Computed properties of HfPtGa2 (Cmcm)

HfPtGa2 was modelled from ZrPtGa2 (Cmcm) by replacing Zr by Hf.

The geometry is from r2SCAN (our DFT code, 500 eV cutoff) under symmetry constraints. Values from the hybrid HSE06 (our DFT code), PBEsol (our DFT code) and the machine-learned potential MACE-MPA-0 follow a separate relaxation.

Computing times, on virtual CPUs of a shared AMD EPYC server
Method | k-points | One run
r2SCAN (our DFT code) | 9×9×6 | 89 s on 1 CPU
PBEsol (our DFT code) | 9×9×6 | 56 s on 1 CPU
SCAN (VASP) | 9×9×6 | not given
HSE06 (our DFT code) | 7×7×5 | 58 s on 6 CPUs
MACE-MPA-0 | n/a | under 1 s on 1 CPU
One run is the wall time to compute the 8-atom cell from scratch, at fixed geometry with those k-points, plus any analysis of its bands, orbitals and charges, which differs between methods.

HSE06 tends to make a metal's bands too wide and its moments too large, so a GGA is often nearer to measurement. The density of states is a broadened average over interpolated bands, and can be 20% or more from the value at the Fermi level itself.

The crystal is orthorhombic (Cmcm). Its primitive cell in extended XYZ format, in Å:
8
Lattice="2.1061 -4.8984 0 2.1061 4.8984 0 0 0 6.4191" pbc="T T T"
Ga 2.106 -1.216 0.313
Ga 2.106 1.216 6.106
Ga 2.106 1.216 3.523
Ga 2.106 -1.216 2.896
Hf 2.106 -4.137 1.605
Hf 2.106 4.137 4.814
Pt 2.106 2.856 1.605
Pt 2.106 -2.856 4.814

At 0 K, r2SCAN finds no imaginary vibration at the zone centre.

Formation energy (eV/atom): r2SCAN gives −0.769, HSE06 gives −0.843, PBEsol gives −0.742, MACE-MPA-0 gives −0.715
Volume per atom (Å³): r2SCAN gives 16.56, HSE06 gives 16.65, PBEsol gives 16.33, MACE-MPA-0 gives 16.81
Bulk modulus (GPa): HSE06 gives 160, PBEsol gives 162, MACE-MPA-0 gives 160
Density of states within 0.4 eV of E_F (states/eV per atom): r2SCAN gives 0.34, HSE06 gives 0.28, PBEsol gives 0.37
Shear modulus (GPa): HSE06 gives 70, PBEsol gives 61, MACE-MPA-0 gives 58
Debye temperature from elasticity (K): HSE06 gives 304, PBEsol gives 284, MACE-MPA-0 gives 280

It has no band gap in r2SCAN. It has none in HSE06 either.